Relaxed structures: In3Ga2P5

In In3Ga2P5, one In atom in 9 (site 1 of 3) was replaced by Al or Cd. All runs used one cell of 30 atoms, in which the atoms and the lattice relaxed.

In3Ga2P5 (Cm), relaxed in r2SCAN (VASP):
{"group": "Cm", "cell": {"a": 13.382, "b": 4.035, "c": 9.923, "beta": 119.2}, "sites": [["Ga", "2a", 0.1048, 0.5, 0.4032], ["Ga", "2a", 0.3972, 0, 0.5959], ["In", "2a", 0.1929, 0, 0.7873], ["In", "2a", 0.3065, 0.5, 0.2124], ["In", "2a", 0.4987, 0.5, 0.9992], ["P", "2a", 0.1014, 0.5, 0.1629], ["P", "2a", 0.2015, 0, 0.5353], ["P", "2a", 0.2945, 0.5, 0.9494], ["P", "2a", 0.4163, 0, 0.3702], ["P", "2a", 0.4862, 0.5, 0.7341]]}

In3Ga2P5 (Cm), relaxed in PBEsol (VASP):
{"group": "Cm", "cell": {"a": 13.336, "b": 4.021, "c": 9.887, "beta": 119.22}, "sites": [["Ga", "2a", 0.1047, 0.5, 0.4032], ["Ga", "2a", 0.3972, 0, 0.5962], ["In", "2a", 0.1929, 0, 0.7872], ["In", "2a", 0.3065, 0.5, 0.2124], ["In", "2a", 0.4988, 0.5, 0.9992], ["P", "2a", 0.1014, 0.5, 0.1628], ["P", "2a", 0.2013, 0, 0.5352], ["P", "2a", 0.2946, 0.5, 0.9494], ["P", "2a", 0.4162, 0, 0.3702], ["P", "2a", 0.4863, 0.5, 0.7342]]}

In3Ga2P5 (Cm), relaxed in BEEF-vdW (VASP):
{"group": "Cm", "cell": {"a": 13.561, "b": 4.089, "c": 10.054, "beta": 119.21}, "sites": [["Ga", "2a", 0.1047, 0.5, 0.4027], ["Ga", "2a", 0.3972, 0, 0.5959], ["In", "2a", 0.193, 0, 0.7877], ["In", "2a", 0.3065, 0.5, 0.2124], ["In", "2a", 0.4986, 0.5, 0.9993], ["P", "2a", 0.1014, 0.5, 0.1626], ["P", "2a", 0.2013, 0, 0.5355], ["P", "2a", 0.2947, 0.5, 0.9495], ["P", "2a", 0.416, 0, 0.3699], ["P", "2a", 0.4864, 0.5, 0.7343]]}

Al substituting for In (site 1 of 3) in In3Ga2P5 (Cm), 1 in 9, relaxed in r2SCAN (VASP):
30
Lattice="6.6651 -6.0246 0.0072 6.6651 6.0246 0.0072 -4.8381 0 8.6036" pbc="T T T"
In 6.676 -2.033 0.01
Al 0.023 0 0.001
In 6.676 2.033 0.01
P 9.16 -2.013 0.437
P 2.344 0 0.428
P 9.16 2.013 0.437
In 3.032 -1.994 1.835
In 9.766 0 1.82
In 3.032 1.994 1.835
P -1.034 0 2.161
P 5.542 -1.999 2.284
P 5.542 1.999 2.284
Ga 6.082 -4.027 3.448
Ga 6.082 4.027 3.448
Ga 6.087 0 3.478
P 1.722 -2.024 4.028
P 8.418 0 3.997
P 1.722 2.024 4.028
Ga 2.39 -4.037 5.175
Ga 2.363 0 5.153
Ga 2.39 4.037 5.175
P 4.755 -4.017 5.415
P 4.731 0 5.424
P 4.755 4.017 5.415
In 5.47 -2 6.786
In -1.265 0 6.804
In 5.47 2 6.786
P 1.239 0 7.227
P 1.303 -4.13 7.284
P 1.303 4.13 7.284

Al substituting for In (site 1 of 3) in In3Ga2P5 (Cm), 1 in 9, relaxed in PBEsol (VASP):
30
Lattice="6.6409 -6.004 0.0071 6.6409 6.004 0.0071 -4.8206 0 8.573" pbc="T T T"
In 6.651 -2.026 0.01
Al 0.019 0 0.003
In 6.651 2.026 0.01
P 9.127 -2.006 0.435
P 2.34 0 0.428
P 9.127 2.006 0.435
In 3.021 -1.988 1.83
In 9.73 0 1.815
In 3.021 1.988 1.83
P -1.033 0 2.16
P 5.521 -1.992 2.276
P 5.521 1.992 2.276
Ga 6.059 -4.012 3.434
Ga 6.059 4.012 3.434
Ga 6.067 0 3.466
P 1.716 -2.017 4.013
P 8.39 0 3.983
P 1.716 2.017 4.013
Ga 2.355 0 5.132
Ga 2.383 -4.021 5.154
Ga 2.383 4.021 5.154
P 4.739 -4.003 5.396
P 4.714 0 5.405
P 4.739 4.003 5.396
In 5.45 -1.993 6.762
In -1.26 0 6.78
In 5.45 1.993 6.762
P 1.234 0 7.201
P 1.297 -4.111 7.255
P 1.297 4.111 7.255

Al substituting for In (site 1 of 3) in In3Ga2P5 (Cm), 1 in 9, relaxed in BEEF-vdW (VASP):
30
Lattice="6.7471 -6.0999 0.0065 6.7471 6.0999 0.0065 -4.8987 0 8.7062" pbc="T T T"
In 6.761 -2.06 0.01
In 6.761 2.06 0.01
P 9.273 -2.039 0.441
P 2.362 0 0.431
P 9.273 2.039 0.441
In 9.888 0 1.836
In 3.067 -2.017 1.854
In 3.067 2.017 1.854
P -1.044 0 2.173
P 5.607 -2.022 2.308
P 5.607 2.022 2.308
Ga 6.153 -4.078 3.482
Ga 6.16 0 3.523
Ga 6.153 4.078 3.482
P 8.525 0 4.042
P 1.742 -2.05 4.075
P 1.742 2.05 4.075
Ga 2.42 -4.088 5.239
Ga 2.387 0 5.216
Ga 2.42 4.088 5.239
P 4.817 -4.067 5.48
P 4.788 0 5.493
P 4.817 4.067 5.48
In 5.54 -2.024 6.869
In -1.283 0 6.887
In 5.54 2.024 6.869
P 1.251 0 7.316
P 1.322 -4.188 7.377
P 1.322 4.188 7.377
Al -4.874 0 8.705

Cd substituting for In (site 1 of 3) in In3Ga2P5 (Cm), 1 in 9, relaxed in r2SCAN (VASP):
30
Lattice="6.6941 -6.0205 0.0285 6.6941 6.0205 0.0285 -4.8317 0 8.6684" pbc="T T T"
Cd 0.009 0 0.027
P 9.199 -2.005 0.478
P 2.5 0 0.455
P 9.199 2.005 0.478
In 3.1 -1.993 1.848
In 3.1 1.993 1.848
In 9.801 0 1.902
P 5.603 -2.021 2.337
P -1.101 0 2.321
P 5.603 2.021 2.337
Ga 6.114 -4.036 3.549
Ga 6.118 0 3.529
Ga 6.114 4.036 3.549
P 1.754 -2 4.031
P 1.754 2 4.031
P 8.437 0 4.07
Ga 2.394 -4.006 5.196
Ga 2.411 0 5.189
Ga 2.394 4.006 5.196
P 4.756 -4.017 5.502
P 4.771 0 5.491
P 4.756 4.017 5.502
In 5.494 -2.011 6.868
In -1.221 0 6.862
In 5.494 2.011 6.868
P 1.282 -4.025 7.263
P 1.292 0 7.275
P 1.282 4.025 7.263
In 1.879 -2.03 8.695
In 1.879 2.03 8.695

Cd substituting for In (site 1 of 3) in In3Ga2P5 (Cm), 1 in 9, relaxed in PBEsol (VASP):
30
Lattice="6.6694 -5.9962 0.0283 6.6694 5.9962 0.0283 -4.8139 0 8.629" pbc="T T T"
Cd 0.007 0 0.026
P 2.477 0 0.449
P 9.164 -1.997 0.477
P 9.164 1.997 0.477
In 3.089 -1.983 1.841
In 3.089 1.983 1.841
In 9.764 0 1.896
P 5.582 -2.012 2.325
P -1.094 0 2.297
P 5.582 2.012 2.325
Ga 6.092 -4.021 3.527
Ga 6.096 0 3.513
Ga 6.092 4.021 3.527
P 1.747 -1.992 4.013
P 1.747 1.992 4.013
P 8.407 0 4.055
Ga 2.385 -3.989 5.175
Ga 2.404 0 5.165
Ga 2.385 3.989 5.175
P 4.74 -4.001 5.475
P 4.755 0 5.468
P 4.74 4.001 5.475
In 5.476 -2.005 6.838
In -1.215 0 6.831
In 5.476 2.005 6.838
P 1.279 -4.017 7.238
P 1.286 0 7.243
P 1.279 4.017 7.238
In 1.87 -2.022 8.655
In 1.87 2.022 8.655

Cd substituting for In (site 1 of 3) in In3Ga2P5 (Cm), 1 in 9, relaxed in BEEF-vdW (VASP):
30
Lattice="6.7817 -6.1016 0.0267 6.7817 6.1016 0.0267 -4.8977 0 8.7799" pbc="T T T"
Cd 0.011 0 0.026
P 9.318 -2.032 0.482
P 2.533 0 0.458
P 9.318 2.032 0.482
In 3.143 -2.019 1.866
In 9.926 0 1.922
In 3.143 2.019 1.866
P -1.12 0 2.349
P 5.676 -2.048 2.364
P 5.676 2.048 2.364
Ga 6.192 -4.092 3.591
Ga 6.196 0 3.577
Ga 6.192 4.092 3.591
P 1.777 -2.026 4.078
P 8.548 0 4.121
P 1.777 2.026 4.078
Ga 2.42 -4.057 5.267
Ga 2.442 0 5.254
Ga 2.42 4.057 5.267
P 4.817 -4.071 5.571
P 4.834 0 5.564
P 4.817 4.071 5.571
In -1.238 0 6.949
In 5.563 -2.041 6.954
In 5.563 2.041 6.954
P 1.294 -4.076 7.358
P 1.307 0 7.365
P 1.294 4.076 7.358
In 1.902 -2.055 8.804
In 1.902 2.055 8.804
